Cubic KSrBi from first principles

KSrBi was modelled from KSrP (F-43m) by replacing P by Bi.

How was it computed?
r2SCAN: meta-GGA DFT (VASP), gave the structure
PBEsol: plane-wave DFT (VASP), relaxed for itself

Computing times, on virtual CPUs of a shared Intel Xeon server
Method | k-points | One run
r2SCAN (VASP) | 6×6×6 | not given
PBEsol (VASP) | 6×6×6 | not given
rSCAN (GPAW) | 6×6×6 | 63 s on 2 CPUs
DD-RSH-CAM (VASP) | 4×4×4 | not given
HSE06 (VASP) | 4×4×4 | not given
RPA@r2SCAN (VASP) | n/a | not given
One run is the wall time to compute the 3-atom cell from scratch, at fixed geometry with those k-points, plus any analysis of its bands, orbitals and charges, which differs between methods. One run of DD-RSH-CAM (VASP) leaves out the run for its permittivity. The RPA's time for a cell covers about twenty starts of its program, on the primitive cell and several k-meshes, which count as one run.

Spin-orbit coupling is left out of the properties listed below, though the crystal holds Bi. For the thermal conductivity, force constants were fitted to randomly displaced supercells, with k-meshes of their own, for the phonons' Boltzmann equation with three-phonon, four-phonon and isotope scattering. The crystal is perfect, ordered and at its 0 K volume, and conduction and scattering by electrons are left out. With r2SCAN or PBEsol, half of about 90 measured crystals came within a fifth and nine in ten within a factor of 2, not counting the softest and most anharmonic, for which no value is given. Where no program gave Born charges under r2SCAN, PBEsol's were used, which in eleven tests changed a value by up to 4%. A learned potential lacks long-range dipole forces, and is typically 10 to 25% from DFT.

Where are the atoms?
{"space_group": "F-43m (No. 216)", "abc_angstrom": [8.134, 8.134, 8.134], "angles": [90, 90, 90], "sites": [["Bi", "4c", 0.25, 0.25, 0.25], ["K", "4a", 0, 0, 0], ["Sr", "4b", 0, 0, 0.5]]}

What is known of its stability?
At 0 K, r2SCAN finds no imaginary vibration at the zone centre. The RPA's numerical error is about 5 meV per atom in a crystal with a clear gap and 15 in one without, or at times three times that, so it doesn't resolve smaller differences. In RPA@r2SCAN (VASP), at the r2SCAN geometry, this crystal's formation energy from the elements is −0.770 eV/atom.

What does the calculation predict?
Property | r2SCAN | PBEsol
Band gap (eV) | 1.20 | 0.75
Formation energy (eV/atom) | −0.823 | −0.636
Volume per atom (Å³) | 44.84 | 43.57
Mean lattice thermal conductivity at 300 K (W/(m K)) | 2.62 | n/a

In r2SCAN the gap is indirect; the valence edge is mainly Bi p; the conduction edge is mainly Bi s and Sr s. The machine-learned potential PET-OMat-S disagrees on the mean lattice thermal conductivity at 300 K, giving 1.82 W/(m K).